Relaxed structures: IrNi7GeSi7

The amount of Mn in IrNi7GeSi7 was varied, by putting it in place of one Ni atom (site 3 of 7) in cells of 32 and 16 atoms. In each cell the atoms and the lattice relaxed.

IrNi7GeSi7 (Pm), relaxed in PBEsol:
{"group": "Pm", "cell": {"a": 5.186, "b": 3.358, "c": 11.304, "beta": 90.03}, "sites": [["Ge", "1b", 0.8169, 0.5, 0.7095], ["Ir", "1b", 0.4953, 0.5, 0.3438], ["Ni", "1a", 0.0085, 0, 0.092], ["Ni", "1a", 0.0168, 0, 0.5947], ["Ni", "1a", 0.498, 0, 0.6579], ["Ni", "1a", 0.507, 0, 0.1487], ["Ni", "1b", 0.486, 0.5, 0.8467], ["Ni", "1b", 0.9925, 0.5, 0.9097], ["Ni", "1b", 0.9941, 0.5, 0.4045], ["Si", "1a", 0.1748, 0, 0.2859], ["Si", "1a", 0.1831, 0, 0.7976], ["Si", "1a", 0.6796, 0, 0.9575], ["Si", "1a", 0.6858, 0, 0.466], ["Si", "1b", 0.3168, 0.5, 0.5447], ["Si", "1b", 0.3214, 0.5, 0.0401], ["Si", "1b", 0.8234, 0.5, 0.2007]]}

IrNi7GeSi7 (Pm), relaxed in HSE06:
{"group": "Pm", "cell": {"a": 5.225, "b": 3.317, "c": 11.36, "beta": 90.04}, "sites": [["Ge", "1b", 0.8155, 0.5, 0.7107], ["Ir", "1b", 0.4971, 0.5, 0.3441], ["Ni", "1a", 0.0066, 0, 0.093], ["Ni", "1a", 0.0149, 0, 0.5944], ["Ni", "1a", 0.4959, 0, 0.6575], ["Ni", "1a", 0.5052, 0, 0.1482], ["Ni", "1b", 0.4876, 0.5, 0.8469], ["Ni", "1b", 0.9946, 0.5, 0.9096], ["Ni", "1b", 0.996, 0.5, 0.4039], ["Si", "1a", 0.1773, 0, 0.2849], ["Si", "1a", 0.1845, 0, 0.7966], ["Si", "1a", 0.6804, 0, 0.9589], ["Si", "1a", 0.6849, 0, 0.4673], ["Si", "1b", 0.3164, 0.5, 0.5432], ["Si", "1b", 0.3208, 0.5, 0.0383], ["Si", "1b", 0.8223, 0.5, 0.2025]]}

Mn substituting for Ni (site 3 of 7) in IrNi7GeSi7 (Pm), 7.14% Mn, spin-polarized, relaxed in r2SCAN:
32
Lattice="-5.2077 3.3455 -0.0027 5.2077 3.3455 0.0027 -0.0058 3.3455 -11.4817" pbc="T T T"
Si -1.662 6.691 -11.044
Si 3.527 6.691 -11.01
Ni -0.036 5.026 -10.457
Ni -0.036 8.356 -10.457
Ni -2.677 5.041 -9.761
Ni 2.531 4.995 -9.759
Si 0.939 3.345 -9.129
Si 0.966 6.691 -9.146
Ge -0.968 5.027 -8.198
Ge -0.968 8.355 -8.198
Ni -2.612 6.691 -7.507
Ni 2.58 6.691 -7.535
Mn 0.103 3.345 -6.854
Ni 0.043 6.691 -6.831
Si -3.549 4.978 -6.209
Si 1.659 5.059 -6.206
Si -1.606 3.345 -5.372
Si -1.671 6.691 -5.296
Ni -0.023 1.645 -4.607
Ni -0.023 5.046 -4.607
Ir -2.626 4.935 -3.941
Ir 2.582 5.102 -3.939
Si 0.955 3.345 -3.305
Si 0.87 6.691 -3.219
Si -0.916 1.682 -2.331
Si -0.916 5.009 -2.331
Ni -2.583 3.345 -1.689
Ni 2.627 3.345 -1.711
Ni 0.045 3.345 -1.091
Ni 0.018 6.691 -1.058
Si 1.667 1.676 -0.454
Si 1.667 5.015 -0.454

Mn substituting for Ni (site 3 of 7) in IrNi7GeSi7 (Pm), 7.14% Mn, spin-polarized, relaxed in PBEsol:
32
Lattice="-5.2477 3.2697 0.0073 5.2477 3.2697 -0.0073 0.016 3.2697 -11.4832" pbc="T T T"
Si -1.621 6.539 -11.051
Si 3.572 6.539 -11.012
Ni -0.008 4.886 -10.456
Ni -0.008 8.193 -10.456
Ni 2.577 4.855 -9.751
Ni -2.671 4.954 -9.744
Si 1.002 6.539 -9.153
Si 0.954 3.27 -9.045
Ge -0.944 4.897 -8.182
Ge -0.944 8.182 -8.182
Ni 2.61 6.539 -7.564
Ni -2.582 6.539 -7.512
Mn 0.112 3.27 -6.844
Ni 0.055 6.539 -6.809
Si -3.604 4.903 -6.221
Si 1.644 4.907 -6.228
Si -1.578 3.27 -5.443
Si -1.676 6.539 -5.284
Ni -0.027 1.619 -4.613
Ni -0.027 4.921 -4.613
Ir 2.596 5.048 -3.951
Ir -2.652 4.761 -3.943
Si 0.999 3.27 -3.326
Si 0.843 6.539 -3.208
Si -0.933 1.661 -2.345
Si -0.933 4.879 -2.345
Ni -2.605 3.27 -1.692
Ni 2.66 3.27 -1.737
Ni 0.07 3.27 -1.079
Ni 0.011 6.539 -1.05
Si 1.683 1.635 -0.447
Si 1.683 4.904 -0.447

Mn substituting for Ni (site 3 of 7) in IrNi7GeSi7 (Pm), 14.3% Mn, relaxed in r2SCAN:
16
Lattice="0 -3.2277 0 -5.2676 0 0.0015 0.0032 0 -11.6753" pbc="T T T"
Si -1.663 0 -11.237
Ni -0.011 -1.614 -10.641
Ni -2.693 -1.614 -9.93
Si -4.306 0 -9.199
Ge -0.978 -1.614 -8.352
Ni -2.641 0 -7.629
Mn -5.211 0 -6.978
Si -3.645 -1.614 -6.299
Si -1.63 0 -5.486
Ni -0.012 -1.614 -4.649
Ir -2.642 -1.614 -4.026
Si -4.337 0 -3.295
Si -0.926 -1.614 -2.416
Ni -2.609 0 -1.726
Ni -5.234 0 -1.101
Si -3.577 -1.614 -0.426

Mn substituting for Ni (site 3 of 7) in IrNi7GeSi7 (Pm), 14.3% Mn, relaxed in PBEsol:
16
Lattice="0 -3.1975 0 -5.2862 0 0.0017 0.0037 0 -11.633" pbc="T T T"
Si -1.664 0 -11.193
Ni -0.016 -1.599 -10.607
Ni -2.71 -1.599 -9.883
Si -4.321 0 -9.168
Ge -0.986 -1.599 -8.323
Ni -2.646 0 -7.616
Mn -5.222 0 -6.954
Si -3.657 -1.599 -6.275
Si -1.623 0 -5.472
Ni -0.018 -1.599 -4.641
Ir -2.656 -1.599 -4.004
Si -4.354 0 -3.279
Si -0.937 -1.599 -2.396
Ni -2.612 0 -1.728
Ni -5.245 0 -1.084
Si -3.593 -1.599 -0.426

Mn substituting for Ni (site 3 of 7) in IrNi7GeSi7 (Pm), 14.3% Mn, relaxed in HSE06:
16
Lattice="0 -3.1581 0 -5.3208 0 0.0057 0.0127 0 -11.6744" pbc="T T T"
Si -1.658 0 -11.236
Ni 0.003 -1.579 -10.652
Ni -2.711 -1.579 -9.907
Si -4.331 0 -9.19
Ge -0.983 -1.579 -8.353
Ni -2.667 0 -7.632
Mn -5.259 0 -6.982
Si -3.693 -1.579 -6.292
Si -1.636 0 -5.509
Ni -0.003 -1.579 -4.652
Ir -2.662 -1.579 -4.025
Si -4.372 0 -3.278
Si -0.946 -1.579 -2.42
Ni -2.637 0 -1.717
Ni -5.288 0 -1.1
Si -3.621 -1.579 -0.405
